Trigonal Sb2STe2 from first principles

The starting structure is that of Sb2SeTe2 (R3m), with Se replaced by S.

VASP relaxed the cell in PBE+D3(BJ), with PBE PAW potentials (S, Sb, Te), a 370 eV cutoff, Gaussian smearing of 0.02 eV. That geometry also served for the hybrid HSE06@PBE (GPAW). A copy was also relaxed with the machine-learned potential MACE-MPA-0+D3(BJ).

Computing times, on virtual CPUs of a shared server
Method | k-points | One run
PBE+D3(BJ) (VASP) | 7×7×7 | not given
r2SCAN+D3(BJ) (GPAW) | 7×7×7 | 19 min on 2 CPUs
HSE06@PBE (GPAW) | 4×4×4 | 12 min on 2 CPUs
MACE-MPA-0+D3(BJ) | n/a | under 1 s on 1 CPU
One run is the wall time to compute the 5-atom cell from scratch, at fixed geometry with those k-points, plus any analysis of its bands, orbitals and charges, which differs between methods.

Spin-orbit coupling is left out of the properties listed below, though the crystal holds Te. The formation energy's elemental references include the S8 molecule.

Property | PBE+D3(BJ) | HSE06@PBE | MACE-MPA-0+D3(BJ)
Band gap (eV) | 0.44 | 0.64 | n/a
Formation energy (eV/atom) | −0.171 | n/a | −0.187
Volume per atom (Å³) | 28.44 | n/a | 28.39
Bulk modulus (GPa) | 42 | n/a | 47
Harmonic-mean hole mass (m_e) | 0.18 | n/a | n/a
Shear modulus (GPa) | 25 | n/a | 19

In PBE+D3(BJ) the gap is direct.

At 0 K, PBE+D3(BJ) finds no imaginary vibration at the zone centre.

{"space_group": "R3m (No. 160, hexagonal axes)", "abc_angstrom": [4.144, 4.144, 28.681], "angles": [90, 90, 120], "sites": [["S", "3a", 0, 0, 0.7861], ["Sb", "3a", 0, 0, 0.5984], ["Sb", "3a", 0, 0, 0.4068], ["Te", "3a", 0, 0, 0.2037], ["Te", "3a", 0, 0, 0.005]]}